Relaxed structures: CaCd2As2

In CaCd2As2, every As atom was replaced by P or Sb. Each began in the structure of CaCd2As2, and the atoms and the lattice relaxed within its symmetry.

CaCd2P2 (P-3m1), relaxed in PBE (VASP):
{"group": "P-3m1", "cell": {"a": 4.316, "c": 7.062}, "sites": [["Ca", "1a", 0, 0, 0], ["Cd", "2d", "1/3", "2/3", 0.6387], ["P", "2d", "1/3", "2/3", 0.2389]]}

CaCd2Sb2 (P-3m1), relaxed in PBE (VASP):
{"group": "P-3m1", "cell": {"a": 4.723, "c": 7.639}, "sites": [["Ca", "1a", 0, 0, 0], ["Cd", "2d", "1/3", "2/3", 0.6307], ["Sb", "2d", "1/3", "2/3", 0.2354]]}

CaCd2Sb2 (P-3m1), relaxed in PBEsol+D3(BJ) (GPAW):
{"group": "P-3m1", "cell": {"a": 4.559, "c": 7.322}, "sites": [["Ca", "1a", 0, 0, 0], ["Cd", "2d", "1/3", "2/3", 0.6296], ["Sb", "2d", "1/3", "2/3", 0.2319]]}

CaCd2P2 (P-3m1), held on the lattice of CaCd2As2, relaxed in PBE (VASP):
{"group": "P-3m1", "cell": {"a": 4.452, "c": 7.228}, "sites": [["Ca", "1a", 0, 0, 0], ["Cd", "2d", "1/3", "2/3", 0.6394], ["P", "2d", "1/3", "2/3", 0.2441]]}

CaCd2P2 (P-3m1), held on the lattice of CaCd2As2, relaxed in r2SCAN (VASP):
{"group": "P-3m1", "cell": {"a": 4.412, "c": 7.201}, "sites": [["Ca", "1a", 0, 0, 0], ["Cd", "2d", "1/3", "2/3", 0.6389], ["P", "2d", "1/3", "2/3", 0.2454]]}
